Crystal record: LaMnSn2 (Cmcm)

The starting structure is that of LaRhSn2 (Cmcm), with Rh replaced by Mn.

VASP relaxed the atoms and the lattice in PBE, with PBE PAW potentials (Mn_pv, Sn_d, La), a 520 eV cutoff, Gaussian smearing of 0.1 eV and 6×6×3 k-points along the computed cell's own vectors. The spins are collinear and spin–orbit coupling is left out, so no moment has an orbital part. An atom's moment is the part within a sphere round it, so the atoms' moments needn't add up to the cell's. In a test, such moments on V to Ni lay typically 0.2 to 0.4 μB from measured ordered moments. In a test, a search of spin orders like the one below ended with antiparallel spins for three in four known antiferromagnets, and with parallel ones for seven in eight ferromagnets.

Computing times, on virtual CPUs of a shared Intel Xeon server
Method | k-points | Work | Runs | Total CPU time
PBE (VASP) | 6×6×3 | 1 cell of 16 atoms, relaxed | 5 | 11 h
A total includes any relaxation, mostly from another method's geometry, and further runs for band edges, spin states, other properties or references, whose cells and meshes can differ.

The PBE formation energy is against the pure elements, each relaxed by the same method, and has no fitted corrections. In a test on known compounds, such values lay typically 0.05 eV per atom from measured enthalpies, and over 0.18 in one case of ten. It doesn't show whether the crystal is stable against other compounds.

Net spin moment of the 16-atom cell: PBE gives 12.12 μB
Formation energy: PBE gives −0.356 eV/atom
Volume: PBE gives 25.40 Å³ per atom

In PBE the state given has parallel spins, and no gap or one of under 0.1 eV. Its spins started with sizes of 4 μB on Mn. The crystal was first relaxed from a start with parallel spins, and two other patterns of signs were then tried at that geometry. The first state is the one given. The nearest other had antiparallel spins that cancel, and lay 20 meV per atom of Mn above it. An order that wasn't tried may lie lower. The relaxation kept the symmetry of the atoms and their starting spins. Any distortions of under 0.02 Å were then averaged out.

The crystal is orthorhombic (Cmcm). Its 16-atom cell in extended XYZ format, in Å:
16
Lattice="2.362 -8.8314 0 2.362 8.8314 0 0 0 9.7402" pbc="T T T"
Mn 2.362 -2.648 0.053
Mn 2.362 2.648 4.923
Mn 2.362 -2.648 4.817
Mn 2.362 2.648 9.687
Sn 2.362 1.547 2.435
Sn 2.362 1.348 7.305
Sn 2.362 -1.547 7.305
Sn 2.362 -1.348 2.435
Sn 2.362 5.417 8.862
Sn 2.362 -5.417 0.878
Sn 2.362 -5.417 3.992
Sn 2.362 5.417 5.748
La 0 0 0
La 0 0 4.87
La 2.362 -5.154 7.305
La 2.362 5.154 2.435

Spin moments in μB, in the same order of atoms:
PBE: 3.15 3.15 3.15 3.15 −0.06 −0.07 −0.06 −0.07 −0.11 −0.11 −0.11 −0.11 −0.05 −0.05 −0.08 −0.08